Relaxed structures: Ti3Hf2Nb3Si8

In Ti3Hf2Nb3Si8, every Nb atom was replaced by Zr or W. Each began in the structure of Ti3Hf2Nb3Si8, and the atoms and the lattice relaxed within its symmetry.

Ti3Hf2Zr3Si8 (Pmm2), held on the lattice of Ti3Hf2Nb3Si8, relaxed in PBE (VASP):
{"group": "Pmm2", "cell": {"a": 3.64, "b": 7.595, "c": 9.214}, "sites": [["Hf", "1a", 0, 0, 0.9992], ["Hf", "1b", 0, 0.5, 0.5409], ["Si", "2g", 0, 0.2356, 0.2729], ["Si", "2g", 0, 0.2358, 0.7513], ["Si", "2h", 0.5, 0.2389, 0.5284], ["Si", "2h", 0.5, 0.2446, 0.054], ["Ti", "1a", 0, 0, 0.5047], ["Ti", "1c", 0.5, 0, 0.2675], ["Ti", "1c", 0.5, 0, 0.7466], ["Zr", "1b", 0, 0.5, 0.0448], ["Zr", "1d", 0.5, 0.5, 0.2953], ["Zr", "1d", 0.5, 0.5, 0.794]]}
